Y2CoPdSi2 (Pmmn)

The starting structure is that of YPdSi (Pmmn), with the Pd on one of its sites replaced by Co.

Method
VASP relaxed the atoms and the lattice in PBE, with PBE PAW potentials (Si, Co, Y_sv, Pd), a 520 eV cutoff, Gaussian smearing of 0.1 eV and 6×2×4 k-points along the computed cell's own vectors. The spins are collinear and spin–orbit coupling is left out, so no moment has an orbital part. An atom's moment is the part within a sphere round it, so the atoms' moments needn't add up to the cell's.

Computing times, on virtual CPUs of a shared Intel Xeon server
Method | k-points | Work | Runs | Total CPU time
PBE (VASP) | 6×2×4 | 1 cell of 24 atoms, relaxed | 5 | 9 h
A total includes any relaxation, mostly from another method's geometry, and further runs for band edges, spin states, other properties or references, whose cells and meshes can differ.

The PBE formation energy is against the pure elements, each relaxed by the same method, and has no fitted corrections. In a test on known compounds, such values lay typically 0.05 eV per atom from measured enthalpies, and over 0.18 in one case of ten. It doesn't show whether the crystal is stable against other compounds.

Structure
The crystal is orthorhombic (Pmmn). Its 24-atom cell in POSCAR format:
Y2CoPdSi2
1.0
4.1774 0 0
0 13.9406 0
0 0 7.3671
Si Co Y Pd
8 4 8 4
Direct
0.5 0.6418 0.619
0 0.8582 0.381
0.5 0.3582 0.619
0 0.1418 0.381
0.5 0.0934 0.9136
0 0.4066 0.0864
0.5 0.9066 0.9136
0 0.5934 0.0864
0.5 0.6058 0.931
0 0.8942 0.069
0.5 0.3942 0.931
0 0.1058 0.069
0.5 0.7473 0.19
0 0.7527 0.81
0.5 0.2527 0.19
0 0.2473 0.81
0.5 0 0.2759
0 0.5 0.7241
0.5 0.5 0.304
0 0 0.696
0.5 0.1653 0.5666
0 0.3347 0.4334
0.5 0.8347 0.5666
0 0.6653 0.4334

Spin moments in μB, in the same order of atoms:
PBE: 0.00 0.00 0.00 0.00 0.00 0.00 0.00 0.00 0.00 0.00 0.00 0.00 0.00 0.00 0.00 0.00 0.00 0.00 0.00 0.00 0.00 0.00 0.00 0.00

Results
Net spin moment of the 24-atom cell: PBE gives 0.00 μB
Formation energy: PBE gives −0.846 eV/atom
Volume: PBE gives 17.88 Å³ per atom

In PBE the state given has no atom with a moment of 0.1 μB or more, and no gap or one of under 0.1 eV. Its spins started with sizes of 2.5 μB on Co. The crystal was first relaxed from a start with parallel spins, and two other patterns of signs were then tried at that geometry. Both ended with much the same moments as the first. An order that wasn't tried may lie lower. The relaxation kept the symmetry of the atoms and their starting spins. Any distortions of under 0.02 Å were then averaged out.